Tetragonal ZrIn2Ga from first principles

The starting structure is a calculated one from the Open Quantum Materials Database.

We optimised the atoms and lattice with plane-wave r2SCAN in our DFT code, keeping the symmetry. For comparison we relaxed it with the hybrid HSE06 (our DFT code), PBEsol (Quantum ESPRESSO) and the hybrid HISS+SOC (our DFT code).

Computing times, on virtual CPUs of a shared Intel Xeon server
Method | k-points | One run
r2SCAN (our DFT code) | 9×9×9 | 44 s on 1 CPU
r2SCAN (GPAW) | 9×9×9 | not given
PBEsol (Quantum ESPRESSO) | 9×9×9 | not given
SCAN (VASP) | 9×9×9 | not given
OFR2 (VASP) | 9×9×9 | not given
HSE06 (our DFT code) | 7×7×7 | 82 s on 2 CPUs
HISS+SOC (our DFT code) | 7×7×7 | 2.8 min on 8 CPUs
RPA@r2SCAN (VASP) | n/a | not given
One run is the wall time to compute the 4-atom cell from scratch, at fixed geometry with those k-points, plus any analysis of its bands, orbitals and charges, which differs between methods. The RPA's time for a cell covers about twenty starts of its program, on the primitive cell and several k-meshes, which count as one run.

The Fermi velocity is from interpolated bands, which at times puts it 10 to 20% too low. HSE06 tends to make a metal's bands too wide and its moments too large, so a GGA is often nearer to measurement. HISS+SOC tends to make a metal's bands too wide and its moments too large, so a GGA is often nearer to measurement. HISS is a doubly range-separated hybrid on PBE, with exact exchange only at middle range. The density of states is a broadened average over interpolated bands, and can be 20% or more from the value at the Fermi level itself.

The crystal is tetragonal (I4/mmm). Its primitive cell in fractional coordinates:
a, b, c = 4.107, 4.107, 5.688 Å; α, β, γ = 111.16°, 68.84°, 90°
Ga 0.5 0.5 0
Zr 0 0 0
In 0.75 0.75 0.5
In 0.25 0.25 0.5

Property | r2SCAN | HSE06 | PBEsol | HISS+SOC
Formation energy (eV/atom) | −0.405 | −0.407 | −0.389 | n/a
Volume per atom (Å³) | 20.62 | 20.60 | 20.06 | 20.37
Bulk modulus (GPa) | n/a | 93 | n/a | n/a
Density of states at E_F (states/eV per atom) | 0.28 | 0.25 | 0.31 | 0.23
Shear modulus (GPa) | n/a | 65 | n/a | n/a
Debye temperature from elasticity (K) | n/a | 346 | n/a | n/a
Highest phonon at Γ (cm⁻¹) | n/a | 194 | n/a | n/a
Mean Fermi velocity (10⁵ m/s) | 7.7 | 8.6 | 7.1 | 9.1

It has no band gap in r2SCAN, and the states at the Fermi level are mainly Zr d. It has none in HSE06 or HISS+SOC either.

At 0 K, HSE06 finds no imaginary vibration at the zone centre. The RPA's numerical error is about 5 meV per atom in a crystal with a clear gap and 15 in one without, or at times three times that, so it doesn't resolve smaller differences. In RPA@r2SCAN (VASP), at the r2SCAN geometry, this crystal's formation energy from the elements is −0.379 eV/atom.